Relaxed structures: IrH3

In IrH3, every Ir atom was replaced by Co, Ru, Rh or In. Each began in the structure of IrH3, and the atoms and the lattice relaxed within its symmetry.

IrH3 (R-3c), unstable to distortion according to a learned potential, relaxed in PBE (VASP):
{"group": "R-3c", "cell": {"a": 4.221, "c": 10.854}, "sites": [["H", "18e", 0, 0.3057, 0.25], ["Ir", "6b", 0, 0, 0]]}

CoH3 (R-3c), unstable to distortion according to a learned potential, relaxed in PBE (VASP):
{"group": "R-3c", "cell": {"a": 3.905, "c": 10.003}, "sites": [["Co", "6b", 0, 0, 0], ["H", "18e", 0, 0.3113, 0.25]]}

RuH3 (R-3c), spin-polarized, unstable to distortion according to a learned potential, relaxed in PBE (VASP):
{"group": "R-3c", "cell": {"a": 4.36, "c": 9.445}, "sites": [["H", "18e", 0, 0.2901, 0.75], ["Ru", "6b", 0, 0, 0]]}

RhH3 (R-3c), unstable to distortion according to a learned potential, relaxed in PBE (VASP):
{"group": "R-3c", "cell": {"a": 4.194, "c": 10.766}, "sites": [["H", "18e", 0, 0.3105, 0.75], ["Rh", "6b", 0, 0, 0]]}

InH3 (Pm-3m), relaxed in PBE (VASP):
{"group": "Pm-3m", "cell": {"a": 3.861}, "sites": [["H", "3d", 0, 0, 0.5], ["In", "1a", 0, 0, 0]]}

InH3 (R-3c), held on the lattice of IrH3, relaxed in PBE (VASP):
{"group": "R-3c", "cell": {"a": 4.221, "c": 10.854}, "sites": [["H", "18e", 0, 0.2416, 0.75], ["In", "6b", 0, 0, 0]]}
